Relaxed structures: VI2

In VI2, every I atom was replaced by Cl or Br. Each began in the structure of VI2, and the atoms and the lattice relaxed within its symmetry.

VI2 (P-3m1), spin-polarized, relaxed in PBE+D3(BJ) (VASP):
{"group": "P-3m1", "cell": {"a": 4.046, "c": 6.494}, "sites": [["I", "2d", "1/3", "2/3", 0.2413], ["V", "1a", 0, 0, 0]]}

VCl2 (P-3m1), spin-polarized, not the ground state, relaxed in PBE+D3(BJ) (VASP):
{"group": "P-3m1", "cell": {"a": 3.606, "c": 5.607}, "sites": [["Cl", "2d", "1/3", "2/3", 0.2376], ["V", "1a", 0, 0, 0]]}

VBr2 (P-3m1), spin-polarized, not the ground state, relaxed in PBE+D3(BJ) (VASP):
{"group": "P-3m1", "cell": {"a": 3.782, "c": 6.019}, "sites": [["Br", "2d", "1/3", "2/3", 0.2407], ["V", "1a", 0, 0, 0]]}

VBr2 (P-3m1), held on the lattice of VI2, spin-polarized, relaxed in PBE+D3(BJ) (VASP):
{"group": "P-3m1", "cell": {"a": 4.046, "c": 6.494}, "sites": [["Br", "2d", "1/3", "2/3", 0.2087], ["V", "1a", 0, 0, 0]]}
